Trigonal KCe2FeO6 from first principles

KCe2FeO6 was built from LiLa2FeO6 (R-3) by replacing Li by K, then replacing La by Ce. Relaxed with PBEsol (VASP) in place of PBEsol (our DFT code), this cell has proportions that differ by 5%, so its geometry is uncertain.

Our DFT code relaxed the cell in PBEsol, with our DFT code's soft PAW datasets, plane waves to 420 eV, Gaussian smearing of 0.02 eV. That geometry also served for the hybrid HSE06 (VASP). A copy was also relaxed with the machine-learned potential CHGNet 0.3.0+D3(BJ).

Computing times, on virtual CPUs of a shared Intel Xeon server
Method | k-points | One run
PBEsol (our DFT code) | 5×5×5 | 1.8 min on 2 CPUs
r2SCAN (our DFT code) | 5×5×5 | 2.5 min on 2 CPUs
TPSSh (VASP) | 3×3×3 | not given
HSE06 (VASP) | 3×3×3 | not given
CHGNet 0.3.0+D3(BJ) | n/a | under 1 s on 1 CPU
One run is the wall time to compute the 10-atom cell from scratch, at fixed geometry with those k-points, plus any analysis of its bands, orbitals and charges, which differs between methods.

Bulk KCe2FeO6 was computed with parallel spins. At its relaxed geometry under PBEsol, the lower of two antiparallel starts ends within 15 meV per magnetic atom, so the true order is left open. A review of the runs doubts the band gap and spin moment per atom from TPSSh (VASP) and HSE06 (VASP), as the run may have ended in a false, metastable or unconverged electronic or spin state.

data_KCe2FeO6
_symmetry_space_group_name_H-M 'R-3'
_symmetry_Int_Tables_number 148
_cell_length_a 6.024
_cell_length_b 6.024
_cell_length_c 14.511
_cell_angle_alpha 90
_cell_angle_beta 90
_cell_angle_gamma 120
loop_
_atom_site_label
_atom_site_fract_x
_atom_site_fract_y
_atom_site_fract_z
K1 0 0 0
O1 0.0929 0.3876 0.253
Fe1 0 0 0.5
Ce1 0 0 0.2948

K has 6 O at 2.69 Å; Ce has 6 O at 2.20 to 2.34 Å; Fe has 6 O at 2.01 Å.

Band gap (eV): PBEsol gives 0.23, HSE06 gives 3.05
Formation energy (eV/atom): PBEsol gives −2.440
Spin moment per atom (μB): PBEsol gives 0.50, HSE06 gives 0.10
Volume per atom (Å³): PBEsol gives 15.20, CHGNet 0.3.0+D3(BJ) gives 15.51
Bulk modulus (GPa): PBEsol gives 65, CHGNet 0.3.0+D3(BJ) gives 63
Shear modulus (GPa): PBEsol gives 33, CHGNet 0.3.0+D3(BJ) gives 30

The PBEsol gap is so narrow that the bands may be crossed or inverted. In VASP, PBEsol converged to another spin state.

At 0 K, PBEsol finds no imaginary vibration at the zone centre.